Relaxed structures: Ti8Si7Ge

In Ti8Si7Ge, one Si atom in 14 (site 5 of 5) was replaced by Al, Ga or As. All runs used one cell of 32 atoms, in which the atoms and the lattice relaxed.

Ti8Si7Ge (P2/m), relaxed in PBEsol:
{"group": "P2/m", "cell": {"a": 7.574, "b": 3.602, "c": 8.394, "beta": 90.01}, "sites": [["Ge", "1g", 0.5, 0, 0.5], ["Si", "1a", 0, 0, 0], ["Si", "1c", 0, 0, 0.5], ["Si", "1d", 0.5, 0, 0], ["Si", "2n", 0, 0.5, 0.2517], ["Si", "2n", 0.5, 0.5, 0.7612], ["Ti", "2m", 0.249, 0, 0.7514], ["Ti", "2m", 0.249, 0, 0.2486], ["Ti", "2n", 0.2464, 0.5, 0.5], ["Ti", "2n", 0.2469, 0.5, 0]]}

Al substituting for Si (site 5 of 5) in Ti8Si7Ge (P2/m), 1 in 14, relaxed in PBEsol:
{"group": "C2/m", "cell": {"a": 16.576, "b": 7.299, "c": 7.597, "beta": 90.01}, "sites": [["Al", "2d", 0, 0.5, 0.5], ["Ge", "4i", 0.2448, 0.5, 0.5], ["Si", "2a", 0, 0, 0], ["Si", "2b", 0, 0.5, 0], ["Si", "2c", 0, 0, 0.5], ["Si", "4i", 0.2492, 0, 0], ["Si", "8j", 0.1171, 0.2534, 0.5001], ["Si", "8j", 0.1273, 0.2446, 0], ["Ti", "4i", 0.1237, 0.5, 0.7583], ["Ti", "4i", 0.124, 0.5, 0.2417], ["Ti", "4i", 0.126, 0, 0.7464], ["Ti", "4i", 0.1263, 0, 0.2537], ["Ti", "8j", 0.0001, 0.2427, 0.2404], ["Ti", "8j", 0.2498, 0.25, 0.7508]]}

Ga substituting for Si (site 5 of 5) in Ti8Si7Ge (P2/m), 1 in 14, relaxed in PBEsol:
{"group": "C2/m", "cell": {"a": 16.622, "b": 7.274, "c": 7.594, "beta": 90.01}, "sites": [["Ga", "2b", 0, 0.5, 0], ["Ge", "4i", 0.2468, 0.5, 0], ["Si", "2a", 0, 0, 0], ["Si", "2c", 0, 0, 0.5], ["Si", "2d", 0, 0.5, 0.5], ["Si", "4i", 0.25, 0, 0.5], ["Si", "8j", 0.1193, 0.2498, 0], ["Si", "8j", 0.1263, 0.2476, 0.5], ["Ti", "4i", 0.1236, 0.5, 0.2549], ["Ti", "4i", 0.1237, 0.5, 0.7452], ["Ti", "4i", 0.1255, 0, 0.2495], ["Ti", "4i", 0.1256, 0, 0.7505], ["Ti", "8j", 0.0001, 0.2438, 0.7427], ["Ti", "8j", 0.2499, 0.25, 0.2526]]}

As substituting for Si (site 5 of 5) in Ti8Si7Ge (P2/m), 1 in 14, relaxed in PBEsol:
{"group": "C2/m", "cell": {"a": 17.169, "b": 7.208, "c": 7.506, "beta": 93.18}, "sites": [["As", "2d", 0, 0.5, 0.5], ["Ge", "4i", 0.2475, 0, 0.5008], ["Si", "2a", 0, 0, 0], ["Si", "2b", 0, 0.5, 0], ["Si", "2c", 0, 0, 0.5], ["Si", "4i", 0.2466, 0.5, 0.0012], ["Si", "8j", 0.123, 0.2552, 0.0006], ["Si", "8j", 0.1268, 0.2418, 0.5004], ["Ti", "4i", 0.124, 0, 0.7583], ["Ti", "4i", 0.1245, 0, 0.2427], ["Ti", "4i", 0.1251, 0.5, 0.7461], ["Ti", "4i", 0.1258, 0.5, 0.2548], ["Ti", "8j", 0.0005, 0.2497, 0.2498], ["Ti", "8j", 0.2497, 0.2508, 0.7584]]}
